Relaxed structures: Sr2TiO4

Biaxial strain was applied to Sr2TiO4 in the (001) plane. Positive strain is tensile. The atoms and the rest of the lattice relaxed, so that the only stress is the imposed one.

Sr2TiO4 (I4/mmm), relaxed in vdW-DF-cx (SIESTA):
{"group": "I4/mmm", "cell": {"a": 3.882, "c": 12.597}, "sites": [["O", "4c", 0, 0.5, 0], ["O", "4e", 0, 0, 0.1583], ["Sr", "4e", 0, 0, 0.3546], ["Ti", "2a", 0, 0, 0]]}

Sr2TiO4 (I4/mmm), +0.5% biaxial strain in the (001) plane, relaxed in PBEsol (VASP):
{"group": "I4/mmm", "cell": {"a": 3.895, "c": 12.48}, "sites": [["O", "4c", 0, 0.5, 0], ["O", "4e", 0, 0, 0.1585], ["Sr", "4e", 0, 0, 0.3552], ["Ti", "2a", 0, 0, 0]]}

Sr2TiO4 (I4/mmm), +0.5% biaxial strain in the (001) plane, relaxed in vdW-DF-cx (SIESTA):
{"group": "I4/mmm", "cell": {"a": 3.901, "c": 12.557}, "sites": [["O", "4c", 0, 0.5, 0], ["O", "4e", 0, 0, 0.1583], ["Sr", "4e", 0, 0, 0.3549], ["Ti", "2a", 0, 0, 0]]}

Sr2TiO4 (I4/mmm), +1% biaxial strain in the (001) plane, relaxed in PBEsol (VASP):
{"group": "I4/mmm", "cell": {"a": 3.915, "c": 12.44}, "sites": [["O", "4c", 0, 0.5, 0], ["O", "4e", 0, 0, 0.1585], ["Sr", "4e", 0, 0, 0.3555], ["Ti", "2a", 0, 0, 0]]}

Sr2TiO4 (I4/mmm), +1% biaxial strain in the (001) plane, relaxed in vdW-DF-cx (SIESTA):
{"group": "I4/mmm", "cell": {"a": 3.92, "c": 12.517}, "sites": [["O", "4c", 0, 0.5, 0], ["O", "4e", 0, 0, 0.1583], ["Sr", "4e", 0, 0, 0.3552], ["Ti", "2a", 0, 0, 0]]}

Sr2TiO4 (I4/mmm), +1.5% biaxial strain in the (001) plane, relaxed in PBEsol (VASP):
{"group": "I4/mmm", "cell": {"a": 3.934, "c": 12.4}, "sites": [["O", "4c", 0, 0.5, 0], ["O", "4e", 0, 0, 0.1586], ["Sr", "4e", 0, 0, 0.3558], ["Ti", "2a", 0, 0, 0]]}

Sr2TiO4 (I4/mmm), +1.5% biaxial strain in the (001) plane, relaxed in vdW-DF-cx (SIESTA):
{"group": "I4/mmm", "cell": {"a": 3.94, "c": 12.478}, "sites": [["O", "4c", 0, 0.5, 0], ["O", "4e", 0, 0, 0.1584], ["Sr", "4e", 0, 0, 0.3556], ["Ti", "2a", 0, 0, 0]]}

Sr2TiO4 (I4/mmm), +1.5% biaxial strain in the (001) plane, other dimensions held, relaxed in PBEsol (VASP):
{"group": "I4/mmm", "cell": {"a": 3.934, "c": 12.521}, "sites": [["O", "4c", 0, 0.5, 0], ["O", "4e", 0, 0, 0.1579], ["Sr", "4e", 0, 0, 0.3557], ["Ti", "2a", 0, 0, 0]]}

Sr2TiO4 (I4/mmm), +1.5% biaxial strain in the (001) plane, other dimensions held, relaxed in vdW-DF-cx (SIESTA):
{"group": "I4/mmm", "cell": {"a": 3.94, "c": 12.597}, "sites": [["O", "4c", 0, 0.5, 0], ["O", "4e", 0, 0, 0.1578], ["Sr", "4e", 0, 0, 0.3555], ["Ti", "2a", 0, 0, 0]]}
